Relaxed structures: HfZr3N4

Biaxial strain was applied to HfZr3N4 in the (0001) plane. Positive strain is tensile. The atoms and the rest of the lattice relaxed, so that the only stress is the imposed one.

HfZr3N4 (P-6m2), -0.75% biaxial strain in the (0001) plane, relaxed in PBEsol (VASP):
{"group": "P-6m2", "cell": {"a": 3.13, "c": 10.893}, "sites": [["Hf", "1a", 0, 0, 0], ["N", "2h", "1/3", "2/3", 0.1223], ["N", "2h", "1/3", "2/3", 0.3743], ["Zr", "1b", 0, 0, 0.5], ["Zr", "2i", "2/3", "1/3", 0.2491]]}

HfZr3N4 (P-6m2), -1.5% biaxial strain in the (0001) plane, relaxed in PBEsol (VASP):
{"group": "P-6m2", "cell": {"a": 3.107, "c": 10.938}, "sites": [["Hf", "1a", 0, 0, 0], ["N", "2h", "1/3", "2/3", 0.1222], ["N", "2h", "1/3", "2/3", 0.3742], ["Zr", "1b", 0, 0, 0.5], ["Zr", "2i", "2/3", "1/3", 0.2491]]}

HfZr3N4 (P-6m2), -2.25% biaxial strain in the (0001) plane, relaxed in PBEsol (VASP):
{"group": "P-6m2", "cell": {"a": 3.083, "c": 10.987}, "sites": [["Hf", "1a", 0, 0, 0], ["N", "2h", "1/3", "2/3", 0.1221], ["N", "2h", "1/3", "2/3", 0.3741], ["Zr", "1b", 0, 0, 0.5], ["Zr", "2i", "2/3", "1/3", 0.249]]}

HfZr3N4 (P-6m2), -2.25% biaxial strain in the (0001) plane, other dimensions held, relaxed in PBEsol (VASP):
{"group": "P-6m2", "cell": {"a": 3.083, "c": 10.852}, "sites": [["Hf", "1a", 0, 0, 0], ["N", "2h", "1/3", "2/3", 0.1223], ["N", "2h", "1/3", "2/3", 0.3742], ["Zr", "1b", 0, 0, 0.5], ["Zr", "2i", "2/3", "1/3", 0.249]]}
